Relaxed structures: W2MoSe2Te4

One point defect at a time was put into W2MoSe2Te4: Se vacancy; Mo-on-W antisite; W interstitial. The perfect cell has 36 atoms. Its lattice was held, and the atoms relaxed.

A neutral Se vacancy in W2MoSe2Te4 (P-6m2), 36-atom cell, spin-polarized, relaxed in r2SCAN+rVV10:
{"group": "P3m1", "cell": {"a": 6.914, "c": 21.47}, "sites": [["Mo", "1a", 0, 0, 0.9987], ["Mo", "3d", 0.5016, 0.0031, 0.9992], ["Se", "1b", "1/3", "2/3", 0.9285], ["Se", "3d", 0.3318, 0.1659, 0.0737], ["Se", "3d", 0.3385, 0.1693, 0.9241], ["Te", "1a", 0, 0, 0.2297], ["Te", "1a", 0, 0, 0.4004], ["Te", "1a", 0, 0, 0.6001], ["Te", "1a", 0, 0, 0.7706], ["Te", "3d", 0.0004, 0.5002, 0.7707], ["Te", "3d", 0.0005, 0.5002, 0.2297], ["Te", "3d", 0.5, 0.0001, 0.6], ["Te", "3d", 0.5001, 0.0002, 0.4005], ["W", "1b", "1/3", "2/3", 0.3153], ["W", "1b", "1/3", "2/3", 0.6853], ["W", "3d", 0.3334, 0.1667, 0.315], ["W", "3d", 0.3336, 0.1668, 0.6854]]}

A neutral Se vacancy in W2MoSe2Te4 (P-6m2), 36-atom cell, spin-polarized, relaxed in rVV10:
{"group": "P3m1", "cell": {"a": 7.026, "c": 21.426}, "sites": [["Mo", "1a", 0, 0, 0.9992], ["Mo", "3d", 0.5014, 0.0028, 0.9997], ["Se", "1b", "1/3", "2/3", 0.9276], ["Se", "3d", 0.3318, 0.1659, 0.0756], ["Se", "3d", 0.3383, 0.1691, 0.9231], ["Te", "1a", 0, 0, 0.2293], ["Te", "1a", 0, 0, 0.4033], ["Te", "1a", 0, 0, 0.5969], ["Te", "1a", 0, 0, 0.7708], ["Te", "3d", 0.0004, 0.5002, 0.7709], ["Te", "3d", 0.0006, 0.5003, 0.2292], ["Te", "3d", 0.5, 0.0001, 0.5967], ["Te", "3d", 0.5001, 0.0002, 0.4034], ["W", "1b", "1/3", "2/3", 0.3165], ["W", "1b", "1/3", "2/3", 0.6838], ["W", "3d", 0.3336, 0.1668, 0.3162], ["W", "3d", 0.3337, 0.1669, 0.6839]]}

A neutral Mo-on-W antisite in W2MoSe2Te4 (P-6m2), 36-atom cell, relaxed in r2SCAN+rVV10:
{"group": "P3m1", "cell": {"a": 6.914, "c": 21.47}, "sites": [["Mo", "1a", 0, 0, 0], ["Mo", "1b", "1/3", "2/3", 0.316], ["Mo", "3d", 0, 0.5, 0], ["Se", "1b", "1/3", "2/3", 0.075], ["Se", "1b", "1/3", "2/3", 0.925], ["Se", "3d", 0.3333, 0.1667, 0.925], ["Se", "3d", 0.3333, 0.1667, 0.0751], ["Te", "1a", 0, 0, 0.231], ["Te", "1a", 0, 0, 0.401], ["Te", "1a", 0, 0, 0.5986], ["Te", "1a", 0, 0, 0.7693], ["Te", "3d", 0.0006, 0.5003, 0.2307], ["Te", "3d", 0.0006, 0.5003, 0.4013], ["Te", "3d", 0.5, 0, 0.7693], ["Te", "3d", 0.5, 0, 0.5986], ["W", "1b", "1/3", "2/3", 0.684], ["W", "3d", 0.3333, 0.1667, 0.684], ["W", "3d", 0.3344, 0.1672, 0.316]]}

A neutral Mo-on-W antisite in W2MoSe2Te4 (P-6m2), 36-atom cell, relaxed in rVV10:
{"group": "P3m1", "cell": {"a": 7.026, "c": 21.426}, "sites": [["Mo", "1a", 0, 0, 0.0001], ["Mo", "1b", "1/3", "2/3", 0.3173], ["Mo", "3d", 0, 0.5, 0.0001], ["Se", "1b", "1/3", "2/3", 0.0765], ["Se", "1b", "1/3", "2/3", 0.9236], ["Se", "3d", 0.3333, 0.1667, 0.9236], ["Se", "3d", 0.3334, 0.1667, 0.0765], ["Te", "1a", 0, 0, 0.2306], ["Te", "1a", 0, 0, 0.404], ["Te", "1a", 0, 0, 0.5956], ["Te", "1a", 0, 0, 0.7697], ["Te", "3d", 0.0006, 0.5003, 0.2303], ["Te", "3d", 0.0007, 0.5003, 0.4043], ["Te", "3d", 0.5, 0, 0.7697], ["Te", "3d", 0.5, 0, 0.5956], ["W", "1b", "1/3", "2/3", 0.6826], ["W", "3d", 0.3333, 0.1667, 0.6826], ["W", "3d", 0.3345, 0.1672, 0.3173]]}

A neutral W interstitial in W2MoSe2Te4 (P-6m2), 36-atom cell, spin-polarized, relaxed in r2SCAN+rVV10:
37
Lattice="6.9136 0 0 -3.4568 5.9874 0 0 0 21.4704" pbc="T T T"
Se 0.028 0.021 1.549
Se 3.474 0.009 1.543
Se -1.695 3.006 1.549
Se 1.756 3.009 1.544
Te 3.586 1.952 4.747
Te 1.752 5.129 4.747
Te -1.868 4.913 4.986
Te 0.274 2.159 5.087
W 6.621 0.126 6.83
W 2.207 0.85 6.827
W 5.144 2.684 6.83
W 2.427 3.402 6.834
W 0.107 4.486 6.827
Te 0.285 2.165 8.567
Te -1.876 4.909 8.661
Te 3.589 1.944 8.92
Te 1.745 5.138 8.92
Te -0.011 1.985 12.857
Te 3.447 1.987 12.873
Te -1.735 4.982 12.861
Te 1.719 4.979 12.873
W 1.715 2.982 14.695
W 5.18 2.987 14.694
W -0.01 5.977 14.697
W 3.452 5.98 14.694
Te -0.009 1.986 16.529
Te 3.449 1.989 16.526
Te -1.737 4.981 16.529
Te 1.722 4.981 16.526
Se 0.023 0.014 19.81
Se 3.48 0.012 19.811
Se -1.704 3.006 19.81
Se 1.757 3.009 19.808
Mo 0.029 2.011 21.411
Mo 3.483 2.009 21.416
Mo -1.707 5.001 21.414
Mo 1.754 5.004 21.416

A neutral W interstitial in W2MoSe2Te4 (P-6m2), 36-atom cell, spin-polarized, relaxed in rVV10:
37
Lattice="7.0255 0 0 -3.5128 6.0843 0 0 0 21.4257" pbc="T T T"
Se 0.029 0.023 1.578
Se 3.528 0.008 1.57
Se -1.721 3.055 1.578
Se 1.784 3.057 1.571
Te 3.642 1.988 4.714
Te 1.783 5.208 4.714
Te -1.888 4.998 4.946
Te 0.279 2.193 5.059
W 6.721 0.125 6.832
W 2.237 0.859 6.828
W 5.222 2.722 6.832
W 2.467 3.457 6.836
W 0.102 4.557 6.828
Te 0.291 2.2 8.601
Te -1.895 4.995 8.704
Te 3.645 1.979 8.959
Te 1.775 5.216 8.959
Te -0.011 2.017 12.772
Te 3.503 2.019 12.796
Te -1.762 5.063 12.778
Te 1.747 5.06 12.796
W 1.741 3.029 14.647
W 5.266 3.036 14.644
W -0.011 6.074 14.65
W 3.51 6.079 14.644
Te -0.01 2.019 16.512
Te 3.506 2.022 16.507
Te -1.765 5.061 16.512
Te 1.751 5.061 16.507
Se 0.023 0.014 19.739
Se 3.535 0.012 19.74
Se -1.732 3.054 19.739
Se 1.786 3.058 19.737
Mo 0.029 2.044 21.366
Mo 3.539 2.042 21.372
Mo -1.735 5.082 21.37
Mo 1.782 5.085 21.372
